Relaxed structures: RbZn4As3

One point defect at a time was put into RbZn4As3: Zn vacancy; As interstitial. The perfect cell has 32 atoms. Its lattice was held, and the atoms relaxed.

A neutral Zn vacancy in RbZn4As3 (P4/mmm), 32-atom cell, relaxed in PBE:
{"group": "Imm2", "cell": {"a": 8.432, "b": 8.432, "c": 20.977}, "sites": [["As", "4c", 0.2441, 0.5, 0.2513], ["As", "4c", 0.2446, 0, 0.2487], ["As", "4d", 0, 0.243, 0.3959], ["As", "4d", 0, 0.2487, 0.1045], ["As", "4d", 0, 0.2504, 0.6064], ["As", "4d", 0, 0.2505, 0.8897], ["Rb", "4c", 0.2484, 0.5, 0.498], ["Rb", "4c", 0.25, 0.5, 0.9981], ["Zn", "2a", 0, 0, 0.1726], ["Zn", "2a", 0, 0, 0.6736], ["Zn", "2a", 0, 0, 0.8247], ["Zn", "2b", 0, 0.5, 0.1706], ["Zn", "2b", 0, 0.5, 0.3401], ["Zn", "2b", 0, 0.5, 0.6783], ["Zn", "2b", 0, 0.5, 0.824], ["Zn", "8e", 0.2375, 0.2324, 0.329], ["Zn", "8e", 0.2498, 0.2543, 0.1716]]}

A neutral As interstitial in RbZn4As3 (P4/mmm), 32-atom cell, relaxed in r2SCAN:
{"group": "Fmmm", "cell": {"a": 11.738, "b": 11.738, "c": 20.829}, "sites": [["As", "4b", 0, 0, 0.5], ["As", "8e", 0.25, 0.25, 0], ["As", "8g", 0.0969, 0, 0], ["As", "16m", 0, 0.241, 0.1462], ["As", "16n", 0.2247, 0, 0.3465], ["Rb", "8f", 0.25, 0.25, 0.25], ["Rb", "8i", 0, 0, 0.2433], ["Zn", "32p", 0.1195, 0.128, 0.4212], ["Zn", "32p", 0.1433, 0.1259, 0.0907]]}

A neutral As interstitial in RbZn4As3 (P4/mmm), 32-atom cell, relaxed in PBE:
{"group": "Fmm2", "cell": {"a": 11.924, "b": 20.977, "c": 11.924}, "sites": [["As", "4a", 0, 0, 0.1044], ["As", "4a", 0, 0, 0.5075], ["As", "4a", 0, 0, 0.9106], ["As", "8c", 0, 0.154, 0.7321], ["As", "8c", 0, 0.1541, 0.2826], ["As", "8d", 0.25, 0, 0.2576], ["As", "16e", 0.2414, 0.1469, 0.0074], ["Rb", "8b", 0.25, 0.25, 0.2574], ["Rb", "8c", 0, 0.2436, 0.0074], ["Zn", "16e", 0.1262, 0.091, 0.8647], ["Zn", "16e", 0.1263, 0.091, 0.1502], ["Zn", "16e", 0.1276, 0.0789, 0.3878], ["Zn", "16e", 0.1278, 0.0789, 0.6271]]}
